Computed properties of AgAuSe (Fddd)

AgAuSe was built from AgAuTe (Fddd; itself made from LiAuS by substitution) by replacing Te by Se.

How was it computed?
VASP relaxed the cell in PBEsol, with PBE PAW potentials (Se, Ag, Au), a 450 eV cutoff, Gaussian smearing of 0.1 eV. A copy was also relaxed with the machine-learned potential PET-OMAD-S.

Computing times, on virtual CPUs of a shared server
Method | k-points | One run
PBEsol (VASP) | 6×6×6 | 4.1 min on 2 CPUs
PET-OMAD-S | n/a | under 1 s on 1 CPU
One run is the wall time to compute the 12-atom cell from scratch, at fixed geometry with those k-points, plus any analysis of its bands, orbitals and charges, which differs between methods.

A machine-learned potential finds that this structure, once disturbed, distorts and gains at least 12 meV per atom. The density of states is a broadened average over interpolated bands, and can be 20% or more from the value at the Fermi level itself.

Where are the atoms?
The crystal is orthorhombic (Fddd). Its primitive cell in fractional coordinates:
a, b, c = 7.72, 7.248, 6.82 Å; α, β, γ = 66.48°, 59.42°, 54.1°
Ag 0.1809 0.1809 0.8191
Ag 0.8191 0.8191 0.1809
Ag 0.0691 0.0691 0.4309
Ag 0.4309 0.4309 0.0691
Se 0.0446 0.4554 0.4554
Se 0.7946 0.2054 0.2054
Se 0.4554 0.0446 0.0446
Se 0.2054 0.7946 0.7946
Au 0.625 0.625 0.625
Au 0.125 0.625 0.625
Au 0.625 0.625 0.125
Au 0.625 0.125 0.625

What does the calculation predict?
Formation energy (eV/atom): PBEsol gives 0.027, PET-OMAD-S gives 0.033
Volume per atom (Å³): PBEsol gives 21.95, PET-OMAD-S gives 21.93
Density of states within 0.4 eV of E_F (states/eV per atom): PBEsol gives 0.06

It has no band gap in PBEsol.

What is known of its stability?
At 0 K, PET-OMAD-S finds it unstable, with imaginary vibration at the zone centre (down to 40i cm⁻¹). In PBEsol it is unstable against its elements.